Monoclinic Na2HOBr from first principles

The starting structure is a calculated one, made by putting other elements into a structure from the Materials Project or the Crystallography Open Database and relaxing it with the learned potential PET-OMat.

Method
Our DFT code relaxed the cell in HSE06, with our DFT code's soft PAW datasets, plane waves to 420 eV, Gaussian smearing of 0.02 eV. That geometry also served for the hybrid HISS+SOC (our DFT code). A copy was also relaxed with r2SCAN (our DFT code).

Computing times, on virtual CPUs of a shared AMD EPYC server
Method | k-points | One run
HSE06 (our DFT code) | 4×7×4 | 86 s on 2 CPUs
r2SCAN (our DFT code) | 4×7×4 | 42 s on 1 CPU
r2SCAN+D4 (our DFT code) | 4×7×4 | 25 s on 1 CPU
HISS+SOC (our DFT code) | 3×4×3 | 3.8 min on 2 CPUs
One run is the wall time to compute the 10-atom cell from scratch, at fixed geometry with those k-points, plus any analysis of its bands, orbitals and charges, which differs between methods. Semilocal runs correct the energies, forces and stresses of HISS+SOC (our DFT code) for a coarse k-mesh, and a single run's time leaves them out.

The formation energy's elemental references include the Br2 molecule. HISS is a doubly range-separated hybrid on PBE, with exact exchange only at middle range.

Properties
Property | HSE06 | r2SCAN | HISS+SOC
Band gap (eV) | 4.76 | 4.30 | 5.33
Formation energy (eV/atom) | −1.519 | −1.622 | n/a
Volume per atom (Å³) | 17.01 | 16.59 | n/a
Harmonic-mean electron mass (m_e) | n/a | 0.377 | 0.387
Harmonic-mean hole mass (m_e) | n/a | n/a | 0.93

In HSE06 the gap is direct. HLE16 in the program VASP disagrees on the harmonic-mean electron mass, giving 0.502 m_e.

Stability
At 0 K, PBEsol in our DFT code finds no imaginary vibration at the zone centre.

Structure
data_Na2HOBr
_symmetry_space_group_name_H-M 'P21/m'
_symmetry_Int_Tables_number 11
_cell_length_a 6.321
_cell_length_b 3.748
_cell_length_c 7.535
_cell_angle_alpha 90
_cell_angle_beta 107.65
_cell_angle_gamma 90
loop_
_atom_site_label
_atom_site_fract_x
_atom_site_fract_y
_atom_site_fract_z
H1 0.343 0.25 0.7107
O1 0.1834 0.25 0.6724
Na1 0.1869 0.75 0.4665
Na2 0.8088 0.25 0.1255
Br1 0.3079 0.25 0.2

H has 2 Br at 2.82 and 1 O at 0.96 Å.